Crystal record: ZrNb2Pd3Zn6 (Imm2)

This crystal was derived from TiPdZn2 (F-43m) by replacing 33.3% of the Ti by Zr in an ordered pattern, then replacing Ti by Nb.

We optimised the atoms and lattice with plane-wave r2SCAN in our DFT code, keeping the symmetry. For comparison we relaxed it with the hybrid HSE06 (our DFT code), PBEsol (our DFT code) and the machine-learned potential PET-MAD-S 1.6.

Computing times, on virtual CPUs of a shared AMD EPYC server
Method | k-points | One run
r2SCAN (our DFT code) | 7×7×7 | 3.5 min on 1 CPU
PBEsol (our DFT code) | 7×7×7 | 2.2 min on 1 CPU
TM (VASP) | 7×7×7 | not given
r2SCAN+rVV10 (our DFT code) | 7×7×7 | 2.1 min on 2 CPUs
HSE06 (our DFT code) | 7×7×7 | 97 s on 12 CPUs
HISS (our DFT code) | 7×7×7 | 1.7 min on 12 CPUs
PET-MAD-S 1.6 | n/a | under 1 s on 1 CPU
One run is the wall time to compute the 12-atom cell from scratch, at fixed geometry with those k-points, plus any analysis of its bands, orbitals and charges, which differs between methods.

HSE06 tends to make a metal's bands too wide and its moments too large, so a GGA is often nearer to measurement. The density of states is a broadened average over interpolated bands, and can be 20% or more from the value at the Fermi level itself.

Property | r2SCAN | HSE06 | PBEsol | PET-MAD-S 1.6
Formation energy (eV/atom) | −0.303 | −0.350 | −0.294 | −0.297
Volume per atom (Å³) | 15.41 | 15.55 | 15.12 | 15.42
Bulk modulus (GPa) | n/a | n/a | 155 | 140
Density of states within 0.4 eV of E_F (states/eV per atom) | 0.36 | 0.29 | 0.39 | n/a
Shear modulus (GPa) | n/a | n/a | 34 | 35
Debye temperature from elasticity (K) | n/a | n/a | 263 | 269
Highest phonon at Γ (cm⁻¹) | 232 | n/a | 234 | 230

It has no band gap in r2SCAN. It has none in HSE06 or HISS either.

At 0 K, r2SCAN finds no imaginary vibration at the zone centre.

The crystal is orthorhombic (Imm2). Its primitive cell in fractional coordinates:
a, b, c = 4.439, 6.257, 7.683 Å; α, β, γ = 114.03°, 106.79°, 90°
Zr 0 0.0003 0
Nb 0.3329 0.3327 0.6658
Nb 0.6671 0.6669 0.3342
Zn 0.6632 0.1642 0.3264
Zn 0 0.4989 0
Zn 0.3368 0.8378 0.6736
Zn 0.8294 0.5727 0.6588
Zn 0.1706 0.9139 0.3412
Zn 0.5 0.2627 0
Pd 0.5 0.7373 0
Pd 0.8298 0.0861 0.6596
Pd 0.1702 0.4265 0.3404